Tetragonal VPt12Zn3 from first principles

The starting structure is a calculated one from the Alexandria database (agm005873186).

How was it computed?
The geometry is from r2SCAN (VASP, 500 eV cutoff) under symmetry constraints. Single-point runs followed with the hybrid HSE06 (VASP). Values from the machine-learned potential PET-OMat-S and N12 (VASP) follow a separate relaxation.

Computing times, on virtual CPUs of a shared Intel Xeon server
Method | k-points | One run
r2SCAN (VASP) | 9×9×2 | 5 min on 12 CPUs
N12 (VASP) | 9×9×2 | 2.8 min on 6 CPUs
HSE06 (VASP) | 8×8×2 | 62 min on 16 CPUs
PET-OMat-S | n/a | under 1 s on 1 CPU
One run is the wall time to compute the 16-atom cell from scratch, at fixed geometry with those k-points, plus any analysis of its bands, orbitals and charges, which differs between methods. HSE06 (VASP) takes its exact exchange from every second k-point along each axis.

HSE06 tends to make a metal's bands too wide and its moments too large, so a GGA is often nearer to measurement. N12 is a nonseparable gradient functional of the Minnesota family, fitted to molecules and solids. The density of states is a broadened average over interpolated bands, and can be 20% or more from the value at the Fermi level itself.

Where are the atoms?
data_VPt12Zn3
_symmetry_space_group_name_H-M 'P4/mmm'
_symmetry_Int_Tables_number 123
_cell_length_a 3.894
_cell_length_b 3.894
_cell_length_c 15.569
_cell_angle_alpha 90
_cell_angle_beta 90
_cell_angle_gamma 90
loop_
_atom_site_label
_atom_site_fract_x
_atom_site_fract_y
_atom_site_fract_z
V1 0 0 0
Zn1 0 0 0.5
Zn2 0 0 0.2522
Pt1 0.5 0.5 0
Pt2 0.5 0.5 0.5
Pt3 0.5 0.5 0.2483
Pt4 0 0.5 0.1212
Pt5 0 0.5 0.3747

What is known of its stability?
At 0 K, PET-OMat-S finds no imaginary vibration in a supercell of 64 atoms.

What does the calculation predict?
Property | Method and value
Formation energy (eV/atom) | r2SCAN gives −0.427, PET-OMat-S gives −0.391, N12 gives −0.389
Bulk modulus (GPa) | PET-OMat-S gives 207
Density of states within 0.4 eV of E_F (states/eV per atom) | r2SCAN gives 0.73, HSE06 gives 0.50, N12 gives 0.80